Relaxed structures: Ti3GeN2

In Ti3GeN2, every Ti atom was replaced by V, Mn, Sn or Hf. Each began in the structure of Ti3GeN2, and the atoms and the lattice relaxed within its symmetry.

Ti3GeN2 (P63/mmc), relaxed in SOGGA11 (VASP):
{"group": "P6_3/mmc", "cell": {"a": 3.031, "c": 18.003}, "sites": [["Ge", "2b", 0, 0, 0.25], ["N", "4f", "1/3", "2/3", 0.5687], ["Ti", "2a", 0, 0, 0], ["Ti", "4f", "1/3", "2/3", 0.1322]]}

V3GeN2 (P63/mmc), relaxed in PBEsol (VASP):
{"group": "P6_3/mmc", "cell": {"a": 2.907, "c": 17.082}, "sites": [["Ge", "2b", 0, 0, 0.25], ["N", "4f", "1/3", "2/3", 0.5698], ["V", "2a", 0, 0, 0], ["V", "4f", "1/3", "2/3", 0.1306]]}

V3GeN2 (P63/mmc), relaxed in SOGGA11 (VASP):
{"group": "P6_3/mmc", "cell": {"a": 2.958, "c": 17.395}, "sites": [["Ge", "2b", 0, 0, 0.25], ["N", "4f", "1/3", "2/3", 0.5695], ["V", "2a", 0, 0, 0], ["V", "4f", "1/3", "2/3", 0.1294]]}

Mn3GeN2 (P63/mmc), spin-polarized, relaxed in PBEsol (VASP):
{"group": "P6_3/mmc", "cell": {"a": 2.839, "c": 16.591}, "sites": [["Ge", "2b", 0, 0, 0.25], ["Mn", "2a", 0, 0, 0], ["Mn", "4f", "1/3", "2/3", 0.1325], ["N", "4f", "1/3", "2/3", 0.5733]]}

Mn3GeN2 (P63/mmc), spin-polarized, relaxed in SOGGA11 (VASP):
{"group": "P6_3/mmc", "cell": {"a": 2.893, "c": 16.926}, "sites": [["Ge", "2b", 0, 0, 0.25], ["Mn", "2a", 0, 0, 0], ["Mn", "4f", "1/3", "2/3", 0.1315], ["N", "4f", "1/3", "2/3", 0.573]]}

Sn3GeN2 (P63/mmc), unstable to distortion according to a learned potential, relaxed in PBEsol (VASP):
{"group": "P6_3/mmc", "cell": {"a": 3.275, "c": 21.665}, "sites": [["Ge", "2b", 0, 0, 0.25], ["N", "4f", "1/3", "2/3", 0.5559], ["Sn", "2a", 0, 0, 0], ["Sn", "4f", "1/3", "2/3", 0.1377]]}

Sn3GeN2 (P63/mmc), unstable to distortion according to a learned potential, relaxed in SOGGA11 (VASP):
{"group": "P6_3/mmc", "cell": {"a": 3.28, "c": 21.746}, "sites": [["Ge", "2b", 0, 0, 0.25], ["N", "4f", "1/3", "2/3", 0.5553], ["Sn", "2a", 0, 0, 0], ["Sn", "4f", "1/3", "2/3", 0.1365]]}

Hf3GeN2 (P63/mmc), relaxed in r2SCAN (VASP):
{"group": "P6_3/mmc", "cell": {"a": 3.175, "c": 18.99}, "sites": [["Ge", "2b", 0, 0, 0.25], ["Hf", "2a", 0, 0, 0], ["Hf", "4f", "1/3", "2/3", 0.1376], ["N", "4f", "1/3", "2/3", 0.5672]]}

Hf3GeN2 (P63/mmc), relaxed in PBEsol (VASP):
{"group": "P6_3/mmc", "cell": {"a": 3.156, "c": 18.918}, "sites": [["Ge", "2b", 0, 0, 0.25], ["Hf", "2a", 0, 0, 0], ["Hf", "4f", "1/3", "2/3", 0.1372], ["N", "4f", "1/3", "2/3", 0.568]]}

Hf3GeN2 (P63/mmc), relaxed in SOGGA11 (VASP):
{"group": "P6_3/mmc", "cell": {"a": 3.203, "c": 19.094}, "sites": [["Ge", "2b", 0, 0, 0.25], ["Hf", "2a", 0, 0, 0], ["Hf", "4f", "1/3", "2/3", 0.1358], ["N", "4f", "1/3", "2/3", 0.5675]]}

V3GeN2 (P63/mmc), held on the lattice of Ti3GeN2, spin-polarized, relaxed in r2SCAN (VASP) (doubtful):
{"group": "P6_3/mmc", "cell": {"a": 3.004, "c": 17.879}, "sites": [["Ge", "2b", 0, 0, 0.25], ["N", "4f", "1/3", "2/3", 0.57], ["V", "2a", 0, 0, 0], ["V", "4f", "1/3", "2/3", 0.1299]]}

V3GeN2 (P63/mmc), held on the lattice of Ti3GeN2, spin-polarized, relaxed in PBEsol (VASP):
{"group": "P6_3/mmc", "cell": {"a": 2.978, "c": 17.787}, "sites": [["Ge", "2b", 0, 0, 0.25], ["N", "4f", "1/3", "2/3", 0.569], ["V", "2a", 0, 0, 0], ["V", "4f", "1/3", "2/3", 0.1269]]}

V3GeN2 (P63/mmc), held on the lattice of Ti3GeN2, spin-polarized, relaxed in SOGGA11 (VASP) (doubtful):
{"group": "P6_3/mmc", "cell": {"a": 3.032, "c": 18.002}, "sites": [["Ge", "2b", 0, 0, 0.25], ["N", "4f", "1/3", "2/3", 0.5687], ["V", "2a", 0, 0, 0], ["V", "4f", "1/3", "2/3", 0.1261]]}
